Relaxed structures: Cs2SnGeBr6

In Cs2SnGeBr6, every Sn atom was replaced by Hg or Pb. Each began in the structure of Cs2SnGeBr6, and the atoms and the lattice relaxed within its symmetry.

Cs2SnGeBr6 (P4/mmm), unstable to distortion according to a learned potential, relaxed in PBEsol (GPAW):
{"group": "P4/mmm", "cell": {"a": 5.631, "c": 22.42}, "sites": [["Br", "1c", 0.5, 0.5, 0], ["Br", "1d", 0.5, 0.5, 0.5], ["Br", "2h", 0.5, 0.5, 0.242], ["Br", "4i", 0, 0.5, 0.1215], ["Br", "4i", 0, 0.5, 0.3723], ["Cs", "1a", 0, 0, 0], ["Cs", "1b", 0, 0, 0.5], ["Cs", "2g", 0, 0, 0.2396], ["Ge", "2h", 0.5, 0.5, 0.1212], ["Sn", "2h", 0.5, 0.5, 0.3713]]}

Cs2SnGeBr6 (P4/mmm), unstable to distortion according to a learned potential, relaxed in PBE (CP2K):
{"group": "P4/mmm", "cell": {"a": 5.803, "c": 23.09}, "sites": [["Br", "1c", 0.5, 0.5, 0], ["Br", "1d", 0.5, 0.5, 0.5], ["Br", "2h", 0.5, 0.5, 0.241], ["Br", "4i", 0, 0.5, 0.1216], ["Br", "4i", 0, 0.5, 0.3728], ["Cs", "1a", 0, 0, 0], ["Cs", "1b", 0, 0, 0.5], ["Cs", "2g", 0, 0, 0.2396], ["Ge", "2h", 0.5, 0.5, 0.1212], ["Sn", "2h", 0.5, 0.5, 0.3713]]}

Cs2HgGeBr6 (P4/mmm), unstable to distortion according to a learned potential, relaxed in PBE (CP2K):
{"group": "P4/mmm", "cell": {"a": 5.647, "c": 22.791}, "sites": [["Br", "1c", 0.5, 0.5, 0], ["Br", "1d", 0.5, 0.5, 0.5], ["Br", "2h", 0.5, 0.5, 0.2439], ["Br", "4i", 0, 0.5, 0.1234], ["Br", "4i", 0, 0.5, 0.3713], ["Cs", "1a", 0, 0, 0], ["Cs", "1b", 0, 0, 0.5], ["Cs", "2g", 0, 0, 0.2483], ["Ge", "2h", 0.5, 0.5, 0.1244], ["Hg", "2h", 0.5, 0.5, 0.3746]]}

Cs2PbGeBr6 (P4/mmm), unstable to distortion according to a learned potential, relaxed in PBEsol (GPAW):
{"group": "P4/mmm", "cell": {"a": 5.703, "c": 22.625}, "sites": [["Br", "1c", 0.5, 0.5, 0], ["Br", "1d", 0.5, 0.5, 0.5], ["Br", "2h", 0.5, 0.5, 0.2386], ["Br", "4i", 0, 0.5, 0.1202], ["Br", "4i", 0, 0.5, 0.3722], ["Cs", "1a", 0, 0, 0], ["Cs", "1b", 0, 0, 0.5], ["Cs", "2g", 0, 0, 0.2371], ["Ge", "2h", 0.5, 0.5, 0.12], ["Pb", "2h", 0.5, 0.5, 0.37]]}

Cs2PbGeBr6 (P4/mmm), unstable to distortion according to a learned potential, relaxed in PBE (CP2K):
{"group": "P4/mmm", "cell": {"a": 5.855, "c": 23.234}, "sites": [["Br", "1c", 0.5, 0.5, 0], ["Br", "1d", 0.5, 0.5, 0.5], ["Br", "2h", 0.5, 0.5, 0.2386], ["Br", "4i", 0, 0.5, 0.1205], ["Br", "4i", 0, 0.5, 0.3717], ["Cs", "1a", 0, 0, 0], ["Cs", "1b", 0, 0, 0.5], ["Cs", "2g", 0, 0, 0.2369], ["Ge", "2h", 0.5, 0.5, 0.1203], ["Pb", "2h", 0.5, 0.5, 0.3703]]}
